Relaxed structures: Zr2AgAl

In Zr2AgAl, every Al atom was replaced by Si, Ga or In. Each began in the structure of Zr2AgAl, and the atoms and the lattice relaxed within its symmetry.

Zr2AgAl (P4/mmm), relaxed in PBEsol (our DFT code):
{"group": "P4/mmm", "cell": {"a": 3.019, "c": 8.245}, "sites": [["Ag", "1c", 0.5, 0.5, 0], ["Al", "1d", 0.5, 0.5, 0.5], ["Zr", "2g", 0, 0, 0.2547]]}

Zr2AgAl (P4/mmm), relaxed in WC (GPAW):
{"group": "P4/mmm", "cell": {"a": 3.023, "c": 8.245}, "sites": [["Ag", "1c", 0.5, 0.5, 0], ["Al", "1d", 0.5, 0.5, 0.5], ["Zr", "2g", 0, 0, 0.2546]]}

Zr2AgAl (P4/mmm), relaxed in OFR2 (VASP):
{"group": "P4/mmm", "cell": {"a": 3.03, "c": 8.259}, "sites": [["Ag", "1c", 0.5, 0.5, 0], ["Al", "1d", 0.5, 0.5, 0.5], ["Zr", "2g", 0, 0, 0.2551]]}

Zr2AgAl (P4/mmm), relaxed in r2SCAN+rVV10 (our DFT code):
{"group": "P4/mmm", "cell": {"a": 3.042, "c": 8.277}, "sites": [["Ag", "1c", 0.5, 0.5, 0], ["Al", "1d", 0.5, 0.5, 0.5], ["Zr", "2g", 0, 0, 0.2554]]}

Zr2AgAl (P4/mmm), relaxed in HSE06 (our DFT code):
{"group": "P4/mmm", "cell": {"a": 3.061, "c": 8.275}, "sites": [["Ag", "1c", 0.5, 0.5, 0], ["Al", "1d", 0.5, 0.5, 0.5], ["Zr", "2g", 0, 0, 0.2575]]}

Zr2AgAl (P4/mmm), relaxed in HISS (our DFT code):
{"group": "P4/mmm", "cell": {"a": 3.066, "c": 8.263}, "sites": [["Ag", "1c", 0.5, 0.5, 0], ["Al", "1d", 0.5, 0.5, 0.5], ["Zr", "2g", 0, 0, 0.2581]]}

Zr2AgAl (P4/mmm), relaxed in LDA (CP2K):
{"group": "P4/mmm", "cell": {"a": 2.984, "c": 8.199}, "sites": [["Ag", "1c", 0.5, 0.5, 0], ["Al", "1d", 0.5, 0.5, 0.5], ["Zr", "2g", 0, 0, 0.2551]]}

Zr2AgSi (P4/mmm), unstable to distortion according to a learned potential, relaxed in PBEsol (our DFT code):
{"group": "P4/mmm", "cell": {"a": 2.981, "c": 8.086}, "sites": [["Ag", "1c", 0.5, 0.5, 0], ["Si", "1d", 0.5, 0.5, 0.5], ["Zr", "2g", 0, 0, 0.2704]]}

Zr2AgSi (P4/mmm), unstable to distortion according to a learned potential, relaxed in WC (GPAW):
{"group": "P4/mmm", "cell": {"a": 2.986, "c": 8.083}, "sites": [["Ag", "1c", 0.5, 0.5, 0], ["Si", "1d", 0.5, 0.5, 0.5], ["Zr", "2g", 0, 0, 0.2701]]}

Zr2AgSi (P4/mmm), unstable to distortion according to a learned potential, relaxed in OFR2 (VASP):
{"group": "P4/mmm", "cell": {"a": 2.993, "c": 8.111}, "sites": [["Ag", "1c", 0.5, 0.5, 0], ["Si", "1d", 0.5, 0.5, 0.5], ["Zr", "2g", 0, 0, 0.2703]]}

Zr2AgSi (P4/mmm), unstable to distortion according to a learned potential, relaxed in r2SCAN+rVV10 (our DFT code):
{"group": "P4/mmm", "cell": {"a": 2.995, "c": 8.16}, "sites": [["Ag", "1c", 0.5, 0.5, 0], ["Si", "1d", 0.5, 0.5, 0.5], ["Zr", "2g", 0, 0, 0.271]]}

Zr2AgSi (P4/mmm), unstable to distortion according to a learned potential, relaxed in HSE06 (our DFT code):
{"group": "P4/mmm", "cell": {"a": 2.997, "c": 8.222}, "sites": [["Ag", "1c", 0.5, 0.5, 0], ["Si", "1d", 0.5, 0.5, 0.5], ["Zr", "2g", 0, 0, 0.2732]]}

Zr2AgSi (P4/mmm), unstable to distortion according to a learned potential, relaxed in HISS (our DFT code):
{"group": "P4/mmm", "cell": {"a": 2.993, "c": 8.239}, "sites": [["Ag", "1c", 0.5, 0.5, 0], ["Si", "1d", 0.5, 0.5, 0.5], ["Zr", "2g", 0, 0, 0.2743]]}

Zr2AgSi (P4/mmm), unstable to distortion according to a learned potential, relaxed in LDA (CP2K):
{"group": "P4/mmm", "cell": {"a": 2.957, "c": 8.02}, "sites": [["Ag", "1c", 0.5, 0.5, 0], ["Si", "1d", 0.5, 0.5, 0.5], ["Zr", "2g", 0, 0, 0.2695]]}

Zr2AgGa (P4/mmm), relaxed in PBEsol (our DFT code):
{"group": "P4/mmm", "cell": {"a": 3.029, "c": 8.073}, "sites": [["Ag", "1c", 0.5, 0.5, 0], ["Ga", "1d", 0.5, 0.5, 0.5], ["Zr", "2g", 0, 0, 0.2591]]}

Zr2AgGa (P4/mmm), relaxed in WC (GPAW):
{"group": "P4/mmm", "cell": {"a": 3.035, "c": 8.07}, "sites": [["Ag", "1c", 0.5, 0.5, 0], ["Ga", "1d", 0.5, 0.5, 0.5], ["Zr", "2g", 0, 0, 0.2586]]}

Zr2AgGa (P4/mmm), relaxed in OFR2 (VASP):
{"group": "P4/mmm", "cell": {"a": 3.041, "c": 8.081}, "sites": [["Ag", "1c", 0.5, 0.5, 0], ["Ga", "1d", 0.5, 0.5, 0.5], ["Zr", "2g", 0, 0, 0.2595]]}

Zr2AgGa (P4/mmm), relaxed in r2SCAN+rVV10 (our DFT code):
{"group": "P4/mmm", "cell": {"a": 3.053, "c": 8.106}, "sites": [["Ag", "1c", 0.5, 0.5, 0], ["Ga", "1d", 0.5, 0.5, 0.5], ["Zr", "2g", 0, 0, 0.2597]]}

Zr2AgGa (P4/mmm), relaxed in HSE06 (our DFT code):
{"group": "P4/mmm", "cell": {"a": 3.061, "c": 8.18}, "sites": [["Ag", "1c", 0.5, 0.5, 0], ["Ga", "1d", 0.5, 0.5, 0.5], ["Zr", "2g", 0, 0, 0.261]]}

Zr2AgGa (P4/mmm), relaxed in HISS (our DFT code):
{"group": "P4/mmm", "cell": {"a": 3.065, "c": 8.158}, "sites": [["Ag", "1c", 0.5, 0.5, 0], ["Ga", "1d", 0.5, 0.5, 0.5], ["Zr", "2g", 0, 0, 0.2621]]}

Zr2AgGa (P4/mmm), relaxed in LDA (CP2K):
{"group": "P4/mmm", "cell": {"a": 3.0, "c": 8.015}, "sites": [["Ag", "1c", 0.5, 0.5, 0], ["Ga", "1d", 0.5, 0.5, 0.5], ["Zr", "2g", 0, 0, 0.2592]]}

Zr2AgIn (P4/mmm), relaxed in WC (GPAW):
{"group": "P4/mmm", "cell": {"a": 3.112, "c": 8.332}, "sites": [["Ag", "1c", 0.5, 0.5, 0], ["In", "1d", 0.5, 0.5, 0.5], ["Zr", "2g", 0, 0, 0.2399]]}

Zr2AgIn (P4/mmm), relaxed in OFR2 (VASP):
{"group": "P4/mmm", "cell": {"a": 3.117, "c": 8.373}, "sites": [["Ag", "1c", 0.5, 0.5, 0], ["In", "1d", 0.5, 0.5, 0.5], ["Zr", "2g", 0, 0, 0.2399]]}

Zr2AgIn (P4/mmm), relaxed in r2SCAN+rVV10 (our DFT code):
{"group": "P4/mmm", "cell": {"a": 3.137, "c": 8.359}, "sites": [["Ag", "1c", 0.5, 0.5, 0], ["In", "1d", 0.5, 0.5, 0.5], ["Zr", "2g", 0, 0, 0.2399]]}

Zr2AgIn (P4/mmm), relaxed in HSE06 (our DFT code):
{"group": "P4/mmm", "cell": {"a": 3.15, "c": 8.399}, "sites": [["Ag", "1c", 0.5, 0.5, 0], ["In", "1d", 0.5, 0.5, 0.5], ["Zr", "2g", 0, 0, 0.2415]]}

Zr2AgIn (P4/mmm), relaxed in HISS (our DFT code):
{"group": "P4/mmm", "cell": {"a": 3.153, "c": 8.392}, "sites": [["Ag", "1c", 0.5, 0.5, 0], ["In", "1d", 0.5, 0.5, 0.5], ["Zr", "2g", 0, 0, 0.2424]]}

Zr2AgIn (P4/mmm), relaxed in LDA (CP2K):
{"group": "P4/mmm", "cell": {"a": 3.079, "c": 8.284}, "sites": [["Ag", "1c", 0.5, 0.5, 0], ["In", "1d", 0.5, 0.5, 0.5], ["Zr", "2g", 0, 0, 0.2397]]}

Zr2AgSi (P4/mmm), held on the lattice of Zr2AgAl, relaxed in r2SCAN (our DFT code):
{"group": "P4/mmm", "cell": {"a": 3.055, "c": 8.293}, "sites": [["Ag", "1c", 0.5, 0.5, 0], ["Si", "1d", 0.5, 0.5, 0.5], ["Zr", "2g", 0, 0, 0.2732]]}

Zr2AgSi (P4/mmm), held on the lattice of Zr2AgAl, relaxed in PBEsol (our DFT code):
{"group": "P4/mmm", "cell": {"a": 3.019, "c": 8.245}, "sites": [["Ag", "1c", 0.5, 0.5, 0], ["Si", "1d", 0.5, 0.5, 0.5], ["Zr", "2g", 0, 0, 0.272]]}

Zr2AgSi (P4/mmm), held on the lattice of Zr2AgAl, relaxed in WC (GPAW):
{"group": "P4/mmm", "cell": {"a": 3.023, "c": 8.244}, "sites": [["Ag", "1c", 0.5, 0.5, 0], ["Si", "1d", 0.5, 0.5, 0.5], ["Zr", "2g", 0, 0, 0.2717]]}

Zr2AgSi (P4/mmm), held on the lattice of Zr2AgAl, relaxed in OFR2 (VASP):
{"group": "P4/mmm", "cell": {"a": 3.03, "c": 8.26}, "sites": [["Ag", "1c", 0.5, 0.5, 0], ["Si", "1d", 0.5, 0.5, 0.5], ["Zr", "2g", 0, 0, 0.2718]]}

Zr2AgSi (P4/mmm), held on the lattice of Zr2AgAl, relaxed in r2SCAN+rVV10 (our DFT code):
{"group": "P4/mmm", "cell": {"a": 3.042, "c": 8.277}, "sites": [["Ag", "1c", 0.5, 0.5, 0], ["Si", "1d", 0.5, 0.5, 0.5], ["Zr", "2g", 0, 0, 0.2723]]}

Zr2AgSi (P4/mmm), held on the lattice of Zr2AgAl, relaxed in HSE06 (our DFT code):
{"group": "P4/mmm", "cell": {"a": 3.06, "c": 8.278}, "sites": [["Ag", "1c", 0.5, 0.5, 0], ["Si", "1d", 0.5, 0.5, 0.5], ["Zr", "2g", 0, 0, 0.275]]}

Zr2AgSi (P4/mmm), held on the lattice of Zr2AgAl, relaxed in HISS (our DFT code):
{"group": "P4/mmm", "cell": {"a": 3.065, "c": 8.266}, "sites": [["Ag", "1c", 0.5, 0.5, 0], ["Si", "1d", 0.5, 0.5, 0.5], ["Zr", "2g", 0, 0, 0.2761]]}

Zr2AgSi (P4/mmm), held on the lattice of Zr2AgAl, relaxed in LDA (CP2K):
{"group": "P4/mmm", "cell": {"a": 2.985, "c": 8.198}, "sites": [["Ag", "1c", 0.5, 0.5, 0], ["Si", "1d", 0.5, 0.5, 0.5], ["Zr", "2g", 0, 0, 0.2709]]}
